Relaxed structures: Cu3AsTe4

A uniaxial stress strained Cu3AsTe4 along [100]. Positive strain is tensile. Indices refer to the conventional cell of the ordered crystal (I-42m). The atoms and the rest of the lattice relaxed, so that the only stress is the imposed one.

Cu3AsTe4 (I-42m), -2% uniaxial strain along [100], relaxed in r2SCAN:
{"group": "I222", "cell": {"a": 5.864, "b": 6.029, "c": 11.936}, "sites": [["As", "2c", 0, 0, 0.5], ["Cu", "2a", 0, 0, 0], ["Cu", "4j", 0, 0.5, 0.2504], ["Te", "8k", 0.2392, 0.2407, 0.8684]]}

Cu3AsTe4 (I-42m), -2% uniaxial strain along [100], relaxed in PBEsol:
{"group": "I222", "cell": {"a": 5.82, "b": 5.985, "c": 11.825}, "sites": [["As", "2c", 0, 0, 0.5], ["Cu", "2a", 0, 0, 0], ["Cu", "4j", 0, 0.5, 0.2503], ["Te", "8k", 0.2369, 0.2385, 0.8676]]}

Cu3AsTe4 (I-42m), -1% uniaxial strain along [100], relaxed in r2SCAN:
{"group": "I222", "cell": {"a": 5.924, "b": 6.006, "c": 11.89}, "sites": [["As", "2c", 0, 0, 0.5], ["Cu", "2a", 0, 0, 0], ["Cu", "4j", 0, 0.5, 0.2502], ["Te", "8k", 0.2396, 0.2404, 0.8683]]}

Cu3AsTe4 (I-42m), -1% uniaxial strain along [100], relaxed in PBEsol:
{"group": "I222", "cell": {"a": 5.879, "b": 5.962, "c": 11.775}, "sites": [["As", "2c", 0, 0, 0.5], ["Cu", "2a", 0, 0, 0], ["Cu", "4j", 0, 0.5, 0.2502], ["Te", "8k", 0.2374, 0.2382, 0.8675]]}

Cu3AsTe4 (I-42m), +1% uniaxial strain along [100], relaxed in r2SCAN:
{"group": "I222", "cell": {"a": 5.961, "b": 6.043, "c": 11.799}, "sites": [["As", "2c", 0, 0, 0.5], ["Cu", "2a", 0, 0, 0], ["Cu", "4j", 0, 0.5, 0.2502], ["Te", "8k", 0.2398, 0.2407, 0.1318]]}

Cu3AsTe4 (I-42m), +1% uniaxial strain along [100], relaxed in PBEsol:
{"group": "I222", "cell": {"a": 5.915, "b": 5.998, "c": 11.682}, "sites": [["As", "2c", 0, 0, 0.5], ["Cu", "2a", 0, 0, 0], ["Cu", "4j", 0, 0.5, 0.2502], ["Te", "8k", 0.2376, 0.2384, 0.1327]]}

Cu3AsTe4 (I-42m), +2% uniaxial strain along [100], relaxed in r2SCAN:
{"group": "I222", "cell": {"a": 5.94, "b": 6.103, "c": 11.754}, "sites": [["As", "2c", 0, 0, 0.5], ["Cu", "2a", 0, 0, 0], ["Cu", "4j", 0, 0.5, 0.2505], ["Te", "8k", 0.2395, 0.2412, 0.1319]]}

Cu3AsTe4 (I-42m), +2% uniaxial strain along [100], relaxed in PBEsol:
{"group": "I222", "cell": {"a": 5.893, "b": 6.057, "c": 11.635}, "sites": [["As", "2c", 0, 0, 0.5], ["Cu", "2a", 0, 0, 0], ["Cu", "4j", 0, 0.5, 0.2504], ["Te", "8k", 0.2372, 0.2389, 0.1328]]}

Cu3AsTe4 (I-42m), +2% uniaxial strain along [100], other dimensions held, relaxed in r2SCAN:
{"group": "I222", "cell": {"a": 5.983, "b": 6.103, "c": 11.844}, "sites": [["As", "2c", 0, 0, 0.5], ["Cu", "2a", 0, 0, 0], ["Cu", "4j", 0, 0.5, 0.2503], ["Te", "8k", 0.2399, 0.2411, 0.1318]]}

Cu3AsTe4 (I-42m), +2% uniaxial strain along [100], other dimensions held, relaxed in PBEsol:
{"group": "I222", "cell": {"a": 5.938, "b": 6.057, "c": 11.728}, "sites": [["As", "2c", 0, 0, 0.5], ["Cu", "2a", 0, 0, 0], ["Cu", "4j", 0, 0.5, 0.2502], ["Te", "8k", 0.2375, 0.2387, 0.1327]]}
